Magnetic moments of SrZnMnF7 (C2)

The starting structure is that of BaCuFeF7 (C2), with Fe replaced by Mn, Ba replaced by Sr, and Cu replaced by Zn.

Method
VASP relaxed the atoms and the lattice in PBE+U, with PBE PAW potentials (F, Mn_pv, Zn, Sr_sv), a 520 eV cutoff, Gaussian smearing of 0.05 eV, U = 3.9 eV on Mn d and 4×4×4 k-points along the computed cell's own vectors. r2SCAN was run once at that geometry, with no U, from the same starting spins. The spins are collinear and spin–orbit coupling is left out, so no moment has an orbital part. An atom's moment is the part within a sphere round it, so the atoms' moments needn't add up to the cell's. In a test, such moments on V to Ni lay typically 0.2 to 0.4 μB from measured ordered moments. In a test, a search of spin orders like the one below ended with antiparallel spins for three in four known antiferromagnets, and with parallel ones for seven in eight ferromagnets.

Computing times, on virtual CPUs of a shared Intel Xeon server
Method | k-points | Work | Runs | Total CPU time
PBE+U (VASP) | 4×4×4 | 1 cell of 20 atoms, relaxed | 3 | 2 h
r2SCAN (VASP) | 4×4×4 | 1 cell of 20 atoms, fixed geometry | 1 | 92 min
A total includes any relaxation, mostly from another method's geometry, and further runs for band edges, spin states, other properties or references, whose cells and meshes can differ.

A machine-learned potential finds that the relaxed structure, once disturbed, distorts and gains about 12 meV per atom or more. The PBE+U formation energy is against the pure elements, each relaxed by the same method but with no U on Mn. It includes the fitted corrections of Wang et al. (2021) that the Materials Project uses: −0.462 eV for each F and −1.668 eV for each Mn. In a test on known compounds, such values lay typically 0.05 eV per atom from measured enthalpies, and over 0.18 in one case of ten. It doesn't show whether the crystal is stable against other compounds.

Structure
The crystal is monoclinic (C2). Its 20-atom cell in extended XYZ format, in Å:
20
Lattice="5.2729 -4.7323 0.1195 5.2729 4.7323 0.1195 -2.5647 0 5.2638" pbc="T T T"
F 5.849 -0.234 1.66
F 2.132 -0.234 3.843
F 3.296 0.226 1.192
F 4.685 0.226 4.31
F 1.192 2.081 2.455
F 6.789 2.081 3.048
F 7.944 -2.171 0.385
F 0.037 -2.171 5.117
F 8.664 0.619 1.574
F -0.683 0.619 3.929
F 0.731 -0.521 1.2
F 7.25 -0.521 4.303
F 3.99 2.819 2.751
F 5.273 -2.835 0.12
Mn 1.657 1.026 0.701
Mn 6.324 1.026 4.802
Zn 7.613 -0.934 2.237
Zn 0.368 -0.934 3.266
Sr 3.99 -1.73 2.751
Sr 5.273 1.562 0.12

Spin moments in μB, in the same order of atoms:
PBE+U: 0.00 0.00 0.00 0.00 0.04 0.04 −0.02 −0.02 0.04 0.04 −0.01 −0.01 0.00 0.00 3.83 3.83 0.00 0.00 0.00 0.00
r2SCAN: 0.00 0.00 0.02 0.02 0.05 0.05 −0.01 −0.01 0.06 0.06 0.01 0.01 0.00 0.02 3.75 3.75 0.00 0.00 0.00 0.00

Results
Net spin moment of the 20-atom cell: PBE+U gives 8.00 μB, r2SCAN gives 8.00 μB
Formation energy: PBE+U gives −3.133 eV/atom
Volume: PBE+U gives 13.28 Å³ per atom

In PBE+U the state given has parallel spins, and a gap at the computed k-points. Its spins started with sizes of 5 μB on Mn. The crystal was first relaxed from a start with parallel spins, and one other pattern of signs was then tried at that geometry. The first state is the one given. The other had antiparallel spins that cancel, and lay 3 meV per atom of Mn above it. So small a difference leaves the true order open. The relaxation kept the symmetry of the atoms and their starting spins. Any distortions of under 0.02 Å were then averaged out.